Crystal record: Sc4Cu3Au (Im-3m)

Sc4Cu3Au was modelled from ScAu (Pm-3m) by replacing 75% of the Au by Cu in an ordered pattern.

The geometry is from r2SCAN (VASP, 500 eV cutoff) under symmetry constraints. Single-point runs followed with LDA+SOC (GPAW). Values from PBEsol (Quantum ESPRESSO) and the machine-learned potential PET-MAD-S 1.6 follow a separate relaxation.

Computing times, on virtual CPUs of a shared Intel Xeon server
Method | k-points | One run
r2SCAN (VASP) | 7×7×7 | not given
r2SCAN (GPAW) | 7×7×7 | 8.1 min on 6 CPUs
PBEsol (Quantum ESPRESSO) | 7×7×7 | not given
LDA+SOC (GPAW) | 7×7×7 | 4.3 min on 2 CPUs
rSCAN (GPAW) | 7×7×7 | 6.3 min on 2 CPUs
PET-MAD-S 1.6 | n/a | under 1 s on 1 CPU
One run is the wall time to compute the 8-atom cell from scratch, at fixed geometry with those k-points, plus any analysis of its bands, orbitals and charges, which differs between methods.

The density of states is a broadened average over interpolated bands, and can be 20% or more from the value at the Fermi level itself.

{"space_group": "Im-3m (No. 229)", "abc_angstrom": [6.57, 6.57, 6.57], "angles": [90, 90, 90], "sites": [["Sc", "8c", 0.25, 0.25, 0.25], ["Cu", "6b", 0, 0, 0.5], ["Au", "2a", 0, 0, 0]]}

Property | r2SCAN | PBEsol | LDA+SOC | PET-MAD-S 1.6
Formation energy (eV/atom) | −0.429 | −0.410 | n/a | −0.425
Volume per atom (Å³) | 17.72 | 17.17 | n/a | 17.77
Bulk modulus (GPa) | n/a | 105 | n/a | 86
Density of states within 0.4 eV of E_F (states/eV per atom) | 0.70 | 0.82 | 0.83 | n/a

It has no band gap in r2SCAN.

At 0 K, PBEsol finds it unstable, with imaginary vibration at the zone centre (down to 26i cm⁻¹).